Relaxed structures: CuGaAl

Films of CuGaAl were cut with (100) or (101) faces. Each has the bulk's composition, and bare surfaces. Indices refer to the conventional cell of the ordered crystal (P4/nmm). On the cubic axes of the simpler crystal in which Al and Ga aren't told apart, (100) is of the type {110} and (101) is of the type {111}. The in-plane lattice was held at the bulk's, and all atoms relaxed.

CuGaAl (P4/nmm), relaxed in r2SCAN:
{"group": "P4/nmm", "origin": 2, "cell": {"a": 4.074, "c": 5.679}, "sites": [["Al", "2b", 0.25, 0.75, 0.5], ["Cu", "2c", 0.25, 0.25, 0.7472], ["Ga", "2a", 0.25, 0.75, 0]]}

CuGaAl (P4/nmm), relaxed in PBEsol:
{"group": "P4/nmm", "origin": 2, "cell": {"a": 4.07, "c": 5.665}, "sites": [["Al", "2b", 0.25, 0.75, 0.5], ["Cu", "2c", 0.25, 0.25, 0.7475], ["Ga", "2a", 0.25, 0.75, 0]]}

CuGaAl (P4/nmm), relaxed in r2SCAN+D3(BJ):
{"group": "P4/nmm", "origin": 2, "cell": {"a": 4.049, "c": 5.646}, "sites": [["Al", "2b", 0.25, 0.75, 0.5], ["Cu", "2c", 0.25, 0.25, 0.7474], ["Ga", "2a", 0.25, 0.75, 0]]}

The (100) surface of CuGaAl (P4/nmm), 10.2 Å film, relaxed in r2SCAN:
15
Lattice="4.0747 0 0 0 5.678 0 0 0 21.1392" pbc="T T F"
Ga 2.037 0.024 6.456
Al 2.037 2.812 6.509
Cu 0 4.248 6.481
Al 0 2.849 8.508
Ga 0 5.673 8.498
Cu 2.037 1.429 8.563
Al 2.037 2.863 10.57
Cu 0 4.248 10.57
Ga 2.037 5.65 10.57
Cu 2.037 1.429 12.577
Al 0 2.849 12.631
Ga 0 5.673 12.641
Al 2.037 2.812 14.63
Ga 2.037 0.024 14.683
Cu 0 4.248 14.659

The (100) surface of CuGaAl (P4/nmm), 10.2 Å film, relaxed in PBEsol:
15
Lattice="4.0696 0 0 0 5.6654 0 0 0 21.1392" pbc="T T F"
Ga 2.035 0.018 6.459
Al 2.035 2.809 6.506
Cu 0 4.241 6.479
Al 0 2.845 8.511
Ga 0 5.658 8.503
Cu 2.035 1.423 8.56
Al 2.035 2.853 10.57
Cu 0 4.241 10.57
Ga 2.035 5.642 10.57
Cu 2.035 1.423 12.579
Al 0 2.845 12.628
Ga 0 5.658 12.637
Al 2.035 2.809 14.633
Ga 2.035 0.018 14.68
Cu 0 4.241 14.66

The (100) surface of CuGaAl (P4/nmm), 10.2 Å film, relaxed in r2SCAN+D3(BJ):
15
Lattice="4.0489 0 0 0 5.6463 0 0 0 21.1392" pbc="T T F"
Ga 2.024 0.029 6.459
Al 2.024 2.789 6.512
Cu 0 4.226 6.486
Al 0 2.836 8.514
Ga 0 5.639 8.506
Cu 2.024 1.42 8.57
Al 2.024 2.845 10.57
Cu 0 4.224 10.57
Ga 2.024 5.62 10.57
Cu 2.024 1.42 12.569
Al 0 2.836 12.625
Ga 0 5.639 12.633
Al 2.024 2.789 14.627
Ga 2.024 0.029 14.68
Cu 0 4.226 14.653

The (101) surface of CuGaAl (P4/nmm), 9.9 Å film, relaxed in r2SCAN:
18
Lattice="6.9887 0 0 0 4.0747 0 0 0 21.263" pbc="T T F"
Ga 5.792 2.037 6.68
Al 2.318 0 6.754
Cu 6.965 0 7.331
Cu 3.459 2.037 7.35
Ga 4.622 0 8.112
Al 1.113 2.037 8.108
Al 6.905 0 9.805
Ga 3.419 2.037 9.834
Cu 1.059 2.037 10.609
Cu 4.592 0 10.654
Ga 2.232 0 11.429
Al 5.735 2.037 11.458
Al 4.538 0 13.155
Ga 1.029 2.037 13.151
Cu 2.192 0 13.913
Cu 5.675 2.037 13.932
Al 3.334 2.037 14.509
Ga 6.849 0 14.583

The (101) surface of CuGaAl (P4/nmm), 9.9 Å film, relaxed in PBEsol:
18
Lattice="6.9756 0 0 0 4.0696 0 0 0 21.263" pbc="T T F"
Ga 5.771 2.035 6.645
Al 2.299 0 6.712
Cu 6.936 0 7.32
Cu 3.444 2.035 7.317
Ga 4.599 0 8.129
Al 1.101 2.035 8.122
Al 6.891 0 9.797
Ga 3.415 2.035 9.806
Cu 1.064 2.035 10.61
Cu 4.577 0 10.653
Ga 2.226 0 11.457
Al 5.726 2.035 11.466
Al 4.539 0 13.141
Ga 1.042 2.035 13.134
Cu 2.197 0 13.946
Cu 5.681 2.035 13.943
Ga 6.845 0 14.618
Al 3.342 2.035 14.551

The (101) surface of CuGaAl (P4/nmm), 9.9 Å film, relaxed in r2SCAN+D3(BJ):
18
Lattice="6.948 0 0 0 4.0489 0 0 0 21.263" pbc="T T F"
Ga 5.749 2.024 6.649
Al 2.294 0 6.723
Cu 6.91 0 7.327
Cu 3.432 2.024 7.334
Ga 4.585 0 8.14
Al 1.098 2.024 8.12
Al 6.861 0 9.794
Ga 3.404 2.024 9.813
Cu 1.057 2.024 10.602
Cu 4.561 0 10.661
Ga 2.214 0 11.45
Al 5.706 2.024 11.469
Al 4.52 0 13.143
Ga 1.034 2.024 13.123
Cu 2.186 0 13.929
Cu 5.656 2.024 13.936
Al 3.325 2.024 14.54
Ga 6.818 0 14.614
